Crystal record: Ba4Pb3CrO12 (P2/m)

The starting structure is that of Ba4Pb3BiO12 (P2/m), with Bi replaced by Cr.

VASP relaxed the atoms and the lattice in PBE+U, with PBE PAW potentials (O, Cr_pv, Ba_sv_GW, Pb_d), a 520 eV cutoff, Gaussian smearing of 0.05 eV, U = 3.7 eV on Cr d and 4×4×3 k-points along the computed cell's own vectors. r2SCAN was run once at that geometry, with no U, from the same starting spins. Its potential for Cr has the 3p shell in the core. The spins are collinear and spin–orbit coupling is left out, so no moment has an orbital part. An atom's moment is the part within a sphere round it, so the atoms' moments needn't add up to the cell's. In a test, such moments on V to Ni lay typically 0.2 to 0.4 μB from measured ordered moments.

Computing times, on virtual CPUs of a shared Intel Xeon server
Method | k-points | Work | Runs | Total CPU time
PBE+U (VASP) | 4×4×3 | 1 cell of 20 atoms, relaxed | 2 | 82 min
r2SCAN (VASP) | 4×4×3 | 1 cell of 20 atoms, fixed geometry | 1 | 84 min
A total includes any relaxation, mostly from another method's geometry, and further runs for band edges, spin states, other properties or references, whose cells and meshes can differ.

A machine-learned potential finds that the relaxed structure, once disturbed, distorts and gains about 6 meV per atom or more. The PBE+U formation energy is against the pure elements, each relaxed by the same method but with no U on Cr. It includes the fitted corrections of Wang et al. (2021) that the Materials Project uses: −0.687 eV for each O and −1.999 eV for each Cr. In a test on known compounds, such values lay typically 0.05 eV per atom from measured enthalpies, and over 0.18 in one case of ten. It doesn't show whether the crystal is stable against other compounds.

The crystal is monoclinic, P2/m (No. 10), with a = 6.051 Å, b = 5.998 Å, c = 8.490 Å, β = 90.0°. These and the sites are of the conventional cell, and the computed one has 20 atoms.

Element | Site | Position | Spin moment in PBE+U (μB) | Spin moment in r2SCAN (μB)
O | 2m | 0.0632, 0, 0.7482 | −0.01 | −0.01
O | 2n | 0.5495, 1/2, 0.2742 | −0.05 | −0.06
O | 4o | 0.2622, 0.2635, 0.4735 | −0.02 | 0.00
O | 4o | 0.2505, 0.2520, 0.0422 | 0.00 | 0.00
Cr | 1h | 1/2, 1/2, 1/2 | 2.17 | 2.06
Ba | 2m | 0.4932, 0, 0.2643 | 0.00 | 0.00
Ba | 2n | 0.0021, 1/2, 0.2639 | 0.00 | 0.00
Pb | 1c | 0, 0, 1/2 | 0.00 | 0.00
Pb | 1e | 1/2, 1/2, 0 | 0.00 | 0.00
Pb | 1a | 0, 0, 0 | 0.00 | 0.00

Property | Method and value
Net spin moment of the 20-atom cell | PBE+U gives 2.00 μB, r2SCAN gives 1.95 μB
Formation energy | PBE+U gives −2.198 eV/atom
Volume | PBE+U gives 15.41 Å³ per atom

In PBE+U the state given has parallel spins, and a gap at the computed k-points. Its spins started with sizes of 4 μB on Cr. The crystal was relaxed from a start with parallel spins. No other order was tried, so the true one is left open. The relaxation kept the symmetry of the atoms and their starting spins. Any distortions of under 0.02 Å were then averaged out.